Relaxed structures: Sr

In pure Sr, a fraction x of the Sr atoms was replaced by Ca. Every composition used one cell of 8 atoms, and the atoms and the lattice relaxed.

Sr (Fm-3m), relaxed in r2SCAN+D3(BJ) (GPAW):
{"group": "Fm-3m", "cell": {"a": 6.048}, "sites": [["Sr", "4a", 0, 0, 0]]}

Sr3Ca5 (I4/mmm), relaxed in r2SCAN+D3(BJ) (GPAW):
{"group": "I4/mmm", "cell": {"a": 8.105, "c": 11.415}, "sites": [["Ca", "2b", 0, 0, 0.5], ["Ca", "8f", 0.25, 0.25, 0.25], ["Sr", "2a", 0, 0, 0], ["Sr", "4c", 0, 0.5, 0]]}
